Trigonal Li3PO4 from first principles

Li3PO4 was built from Cu3PO4 (P-3m1) by replacing Cu by Li.

Method
We optimised the atoms and lattice with plane-wave r2SCAN+D3(BJ) in our DFT code, keeping the symmetry. We then ran the hybrid HSE06+D3(BJ) (VASP) on the result. For comparison we relaxed it with rVV10 (our DFT code).

Computing times, on virtual CPUs of a shared AMD EPYC server
Method | k-points | One run
r2SCAN+D3(BJ) (our DFT code) | 5×5×5 | 34 s on 1 CPU
rVV10 (our DFT code) | 5×5×5 | 23 s on 1 CPU
r2SCAN (our DFT code) | 5×5×5 | 18 s on 1 CPU
HISS+SOC (our DFT code) | 3×3×3 | 2.6 min on 2 CPUs
HSE06+D3(BJ) (VASP) | 3×3×3 | not given
One run is the wall time to compute the 16-atom cell from scratch, at fixed geometry with those k-points, plus any analysis of its bands, orbitals and charges, which differs between methods.

The formation energy's elemental references include orthorhombic P.

Properties
Property | r2SCAN+D3(BJ) | HSE06+D3(BJ) | rVV10
Band gap (eV) | 6.35 | 7.55 | 5.20
Formation energy (eV/atom) | −2.612 | n/a | −2.513
Volume per atom (Å³) | 9.69 | n/a | 10.08
Bulk modulus (GPa) | n/a | n/a | 73
Harmonic-mean electron mass (m_e) | 0.657 | n/a | 0.630
Shear modulus (GPa) | n/a | n/a | 36

In r2SCAN+D3(BJ) the gap is nearly direct; the valence edge is mainly O p; the conduction edge is mainly Li s and O s.

Experiment
A sample of this composition has been made, with a cell that fits Pmn21 (Tarte, 1967).

Stability
At 0 K, r2SCAN+D3(BJ) finds no imaginary vibration at the zone centre.

Structure
data_Li3PO4
_symmetry_space_group_name_H-M 'P-3m1'
_symmetry_Int_Tables_number 164
_cell_length_a 6.024
_cell_length_b 6.024
_cell_length_c 4.931
_cell_angle_alpha 90
_cell_angle_beta 90
_cell_angle_gamma 120
loop_
_atom_site_label
_atom_site_fract_x
_atom_site_fract_y
_atom_site_fract_z
O1 0.3333 0.6667 0.1239
O2 0.3872 0.1936 0.2918
P1 0.6667 0.3333 0.1885
Li1 0.1743 0.3487 0.3026

Li has 4 O at 1.88 to 2.01 Å; P has 4 O at 1.54 Å.